Relaxed structures: TaSn4S6Se4

In TaSn4S6Se4, one Sn atom in 12 (site 2 of 4) was replaced by In, Sb or Bi. All runs used one cell of 45 atoms, in which the atoms and the lattice relaxed.

TaSn4S6Se4 (P3m1), relaxed in r2SCAN+D3(BJ):
{"group": "P3m1", "cell": {"a": 3.664, "c": 30.318}, "sites": [["S", "1b", "1/3", "2/3", 0.1539], ["S", "1b", "1/3", "2/3", 0.7539], ["S", "1b", "1/3", "2/3", 0.9495], ["S", "1c", "2/3", "1/3", 0.2503], ["S", "1c", "2/3", "1/3", 0.4455], ["S", "1c", "2/3", "1/3", 0.8502], ["Se", "1b", "1/3", "2/3", 0.3487], ["Se", "1b", "1/3", "2/3", 0.5444], ["Se", "1c", "2/3", "1/3", 0.0513], ["Se", "1c", "2/3", "1/3", 0.6516], ["Sn", "1a", 0, 0, 0.202], ["Sn", "1a", 0, 0, 0.5981], ["Sn", "1a", 0, 0, 0.8021], ["Sn", "1a", 0, 0, 0.9979], ["Ta", "1a", 0, 0, 0.4006]]}

TaSn4S6Se4 (P3m1), relaxed in rVV10:
{"group": "P3m1", "cell": {"a": 3.743, "c": 29.938}, "sites": [["S", "1b", "1/3", "2/3", 0.2515], ["S", "1b", "1/3", "2/3", 0.4457], ["S", "1b", "1/3", "2/3", 0.8523], ["S", "1c", "2/3", "1/3", 0.1517], ["S", "1c", "2/3", "1/3", 0.7527], ["S", "1c", "2/3", "1/3", 0.9475], ["Se", "1b", "1/3", "2/3", 0.053], ["Se", "1b", "1/3", "2/3", 0.6545], ["Se", "1c", "2/3", "1/3", 0.347], ["Se", "1c", "2/3", "1/3", 0.5432], ["Sn", "1a", 0, 0, 0.2015], ["Sn", "1a", 0, 0, 0.5989], ["Sn", "1a", 0, 0, 0.8026], ["Sn", "1a", 0, 0, 0.9975], ["Ta", "1a", 0, 0, 0.4002]]}

TaSn4S6Se4 (P3m1), relaxed in HSE06+D3(BJ):
{"group": "P3m1", "cell": {"a": 3.619, "c": 29.182}, "sites": [["S", "1b", "1/3", "2/3", 0.0519], ["S", "1b", "1/3", "2/3", 0.2481], ["S", "1b", "1/3", "2/3", 0.8472], ["S", "1c", "2/3", "1/3", 0.1485], ["S", "1c", "2/3", "1/3", 0.5524], ["S", "1c", "2/3", "1/3", 0.7475], ["Se", "1b", "1/3", "2/3", 0.4578], ["Se", "1b", "1/3", "2/3", 0.6536], ["Se", "1c", "2/3", "1/3", 0.3469], ["Se", "1c", "2/3", "1/3", 0.9466], ["Sn", "1a", 0, 0, 0.0019], ["Sn", "1a", 0, 0, 0.1983], ["Sn", "1a", 0, 0, 0.4023], ["Sn", "1a", 0, 0, 0.7974], ["Ta", "1a", 0, 0, 0.5996]]}

In substituting for Sn (site 2 of 4) in TaSn4S6Se4 (P3m1), 1 in 12, relaxed in r2SCAN+D3(BJ):
{"group": "P31m", "cell": {"a": 6.347, "c": 30.119}, "sites": [["In", "1a", 0, 0, 0.1986], ["S", "3c", 0, 0.3333, 0.5534], ["S", "3c", 0, 0.3333, 0.7498], ["S", "3c", 0, 0.3405, 0.15], ["S", "3c", 0, 0.6597, 0.2479], ["S", "3c", 0, "2/3", 0.8469], ["S", "3c", 0, 0.6672, 0.0516], ["Se", "3c", 0, 0.3326, 0.3464], ["Se", "3c", 0, 0.3337, 0.9491], ["Se", "3c", 0, 0.6661, 0.4546], ["Se", "3c", 0, 0.6667, 0.6509], ["Sn", "1a", 0, 0, 0.0032], ["Sn", "1a", 0, 0, 0.4003], ["Sn", "1a", 0, 0, 0.7986], ["Sn", "2b", "1/3", "2/3", 0.0034], ["Sn", "2b", "1/3", "2/3", 0.1987], ["Sn", "2b", "1/3", "2/3", 0.4], ["Sn", "2b", "1/3", "2/3", 0.7986], ["Ta", "1a", 0, 0, 0.5986], ["Ta", "2b", "1/3", "2/3", 0.5986]]}

In substituting for Sn (site 2 of 4) in TaSn4S6Se4 (P3m1), 1 in 12, relaxed in rVV10:
{"group": "P31m", "cell": {"a": 6.494, "c": 29.562}, "sites": [["In", "1a", 0, 0, 0.8024], ["S", "3c", 0, 0.3324, 0.9446], ["S", "3c", 0, 0.3333, 0.15], ["S", "3c", 0, 0.3396, 0.7515], ["S", "3c", 0, 0.6602, 0.8522], ["S", "3c", 0, 0.6666, 0.2509], ["S", "3c", 0, 0.6667, 0.447], ["Se", "3c", 0, 0.3333, 0.3472], ["Se", "3c", 0, 0.3348, 0.5455], ["Se", "3c", 0, 0.6659, 0.0514], ["Se", "3c", 0, 0.6682, 0.6588], ["Sn", "1a", 0, 0, 0.2002], ["Sn", "1a", 0, 0, 0.6021], ["Sn", "1a", 0, 0, 0.9951], ["Sn", "2b", "1/3", "2/3", 0.2001], ["Sn", "2b", "1/3", "2/3", 0.6029], ["Sn", "2b", "1/3", "2/3", 0.8022], ["Sn", "2b", "1/3", "2/3", 0.9947], ["Ta", "1a", 0, 0, 0.4011], ["Ta", "2b", "1/3", "2/3", 0.4011]]}

In substituting for Sn (site 2 of 4) in TaSn4S6Se4 (P3m1), 1 in 12, relaxed in HSE06+D3(BJ):
{"group": "P31m", "cell": {"a": 6.27, "c": 28.978}, "sites": [["In", "1a", 0, 0, 0.8012], ["S", "3c", 0, 0.3333, 0.4486], ["S", "3c", 0, 0.3334, 0.2523], ["S", "3c", 0, 0.3408, 0.8513], ["S", "3c", 0, 0.6595, 0.75], ["S", "3c", 0, 0.6667, 0.1519], ["S", "3c", 0, 0.6676, 0.9472], ["Se", "3c", 0, 0.3319, 0.6552], ["Se", "3c", 0, 0.334, 0.0533], ["Se", "3c", 0, 0.6655, 0.5431], ["Se", "3c", 0, 0.6666, 0.3467], ["Sn", "1a", 0, 0, 0.2017], ["Sn", "1a", 0, 0, 0.5992], ["Sn", "1a", 0, 0, 0.9973], ["Sn", "2b", "1/3", "2/3", 0.2016], ["Sn", "2b", "1/3", "2/3", 0.5999], ["Sn", "2b", "1/3", "2/3", 0.801], ["Sn", "2b", "1/3", "2/3", 0.9969], ["Ta", "1a", 0, 0, 0.4012], ["Ta", "2b", "1/3", "2/3", 0.4012]]}

Sb substituting for Sn (site 2 of 4) in TaSn4S6Se4 (P3m1), 1 in 12, relaxed in r2SCAN+D3(BJ):
{"group": "P31m", "cell": {"a": 6.354, "c": 30.346}, "sites": [["S", "3c", 0, 0.3332, 0.9502], ["S", "3c", 0, 0.3333, 0.1541], ["S", "3c", 0, 0.3418, 0.753], ["S", "3c", 0, 0.6584, 0.8508], ["S", "3c", 0, 0.6667, 0.2504], ["S", "3c", 0, 0.6667, 0.4453], ["Sb", "1a", 0, 0, 0.802], ["Se", "3c", 0, 0.3333, 0.3487], ["Se", "3c", 0, 0.3334, 0.5441], ["Se", "3c", 0, 0.6665, 0.0518], ["Se", "3c", 0, 0.6667, 0.6511], ["Sn", "1a", 0, 0, 0.2021], ["Sn", "1a", 0, 0, 0.5977], ["Sn", "1a", 0, 0, 0.9984], ["Sn", "2b", "1/3", "2/3", 0.2021], ["Sn", "2b", "1/3", "2/3", 0.5977], ["Sn", "2b", "1/3", "2/3", 0.8019], ["Sn", "2b", "1/3", "2/3", 0.9984], ["Ta", "1a", 0, 0, 0.4005], ["Ta", "2b", "1/3", "2/3", 0.4005]]}

Sb substituting for Sn (site 2 of 4) in TaSn4S6Se4 (P3m1), 1 in 12, relaxed in rVV10:
{"group": "P31m", "cell": {"a": 6.492, "c": 29.938}, "sites": [["S", "3c", 0, 0.3332, 0.9482], ["S", "3c", 0, 0.3334, 0.1518], ["S", "3c", 0, 0.3428, 0.7518], ["S", "3c", 0, 0.6578, 0.8532], ["S", "3c", 0, 0.6666, 0.2515], ["S", "3c", 0, 0.6667, 0.4454], ["Sb", "1a", 0, 0, 0.8026], ["Se", "3c", 0, 0.3333, 0.3468], ["Se", "3c", 0, 0.3339, 0.5428], ["Se", "3c", 0, 0.6663, 0.0537], ["Se", "3c", 0, 0.6671, 0.6541], ["Sn", "1a", 0, 0, 0.2015], ["Sn", "1a", 0, 0, 0.5984], ["Sn", "1a", 0, 0, 0.9983], ["Sn", "2b", "1/3", "2/3", 0.2015], ["Sn", "2b", "1/3", "2/3", 0.5987], ["Sn", "2b", "1/3", "2/3", 0.8026], ["Sn", "2b", "1/3", "2/3", 0.9981], ["Ta", "1a", 0, 0, 0.4], ["Ta", "2b", "1/3", "2/3", 0.4]]}

Sb substituting for Sn (site 2 of 4) in TaSn4S6Se4 (P3m1), 1 in 12, relaxed in HSE06+D3(BJ):
{"group": "P31m", "cell": {"a": 6.275, "c": 29.213}, "sites": [["S", "3c", 0, 0.3331, 0.9488], ["S", "3c", 0, 0.3333, 0.153], ["S", "3c", 0, 0.3412, 0.7511], ["S", "3c", 0, 0.6589, 0.8521], ["S", "3c", 0, 0.6666, 0.2524], ["S", "3c", 0, 0.6667, 0.4473], ["Sb", "1a", 0, 0, 0.8017], ["Se", "3c", 0, 0.3333, 0.3463], ["Se", "3c", 0, 0.3337, 0.5419], ["Se", "3c", 0, 0.6663, 0.0539], ["Se", "3c", 0, 0.667, 0.6526], ["Sn", "1a", 0, 0, 0.2026], ["Sn", "1a", 0, 0, 0.5972], ["Sn", "1a", 0, 0, 0.9988], ["Sn", "2b", "1/3", "2/3", 0.2026], ["Sn", "2b", "1/3", "2/3", 0.5973], ["Sn", "2b", "1/3", "2/3", 0.8017], ["Sn", "2b", "1/3", "2/3", 0.9986], ["Ta", "1a", 0, 0, 0.4003], ["Ta", "2b", "1/3", "2/3", 0.4003]]}

Bi substituting for Sn (site 2 of 4) in TaSn4S6Se4 (P3m1), 1 in 12, relaxed in r2SCAN+D3(BJ):
{"group": "P31m", "cell": {"a": 6.374, "c": 30.295}, "sites": [["Bi", "1a", 0, 0, 0.8019], ["S", "3c", 0, 0.3333, 0.4451], ["S", "3c", 0, 0.3334, 0.2505], ["S", "3c", 0, 0.3543, 0.8517], ["S", "3c", 0, 0.6459, 0.7517], ["S", "3c", 0, 0.6667, 0.1543], ["S", "3c", 0, 0.6675, 0.9508], ["Se", "3c", 0, 0.3326, 0.6506], ["Se", "3c", 0, 0.334, 0.0523], ["Se", "3c", 0, 0.6661, 0.5436], ["Se", "3c", 0, 0.6667, 0.3487], ["Sn", "1a", 0, 0, 0.2022], ["Sn", "1a", 0, 0, 0.5971], ["Sn", "1a", 0, 0, 0.9991], ["Sn", "2b", "1/3", "2/3", 0.2022], ["Sn", "2b", "1/3", "2/3", 0.5974], ["Sn", "2b", "1/3", "2/3", 0.8017], ["Sn", "2b", "1/3", "2/3", 0.9987], ["Ta", "1a", 0, 0, 0.4005], ["Ta", "2b", "1/3", "2/3", 0.4005]]}

Bi substituting for Sn (site 2 of 4) in TaSn4S6Se4 (P3m1), 1 in 12, relaxed in rVV10:
{"group": "P31m", "cell": {"a": 6.511, "c": 29.882}, "sites": [["Bi", "1a", 0, 0, 0.1974], ["S", "3c", 0, 0.332, 0.0511], ["S", "3c", 0, 0.3333, 0.8481], ["S", "3c", 0, 0.3543, 0.2495], ["S", "3c", 0, 0.6453, 0.146], ["S", "3c", 0, 0.6666, 0.7485], ["S", "3c", 0, 0.6667, 0.5549], ["Se", "3c", 0, 0.3333, 0.6533], ["Se", "3c", 0, 0.3348, 0.4576], ["Se", "3c", 0, 0.6655, 0.9457], ["Se", "3c", 0, 0.6683, 0.3462], ["Sn", "1a", 0, 0, 0.0009], ["Sn", "1a", 0, 0, 0.4022], ["Sn", "1a", 0, 0, 0.7985], ["Sn", "2b", "1/3", "2/3", 0.0016], ["Sn", "2b", "1/3", "2/3", 0.1977], ["Sn", "2b", "1/3", "2/3", 0.4013], ["Sn", "2b", "1/3", "2/3", 0.7985], ["Ta", "1a", 0, 0, 0.6001], ["Ta", "2b", "1/3", "2/3", 0.6001]]}

Bi substituting for Sn (site 2 of 4) in TaSn4S6Se4 (P3m1), 1 in 12, relaxed in HSE06+D3(BJ):
{"group": "P31m", "cell": {"a": 6.295, "c": 29.177}, "sites": [["Bi", "1a", 0, 0, 0.1983], ["S", "3c", 0, 0.3333, 0.5529], ["S", "3c", 0, 0.3334, 0.7477], ["S", "3c", 0, 0.3539, 0.1468], ["S", "3c", 0, 0.6461, 0.2501], ["S", "3c", 0, 0.6667, 0.847], ["S", "3c", 0, 0.6678, 0.0505], ["Se", "3c", 0, 0.332, 0.3479], ["Se", "3c", 0, 0.3342, 0.9455], ["Se", "3c", 0, 0.6656, 0.4585], ["Se", "3c", 0, 0.6667, 0.6538], ["Sn", "1a", 0, 0, 0.0005], ["Sn", "1a", 0, 0, 0.4034], ["Sn", "1a", 0, 0, 0.7975], ["Sn", "2b", "1/3", "2/3", 0.001], ["Sn", "2b", "1/3", "2/3", 0.1983], ["Sn", "2b", "1/3", "2/3", 0.4027], ["Sn", "2b", "1/3", "2/3", 0.7975], ["Ta", "1a", 0, 0, 0.5998], ["Ta", "2b", "1/3", "2/3", 0.5998]]}
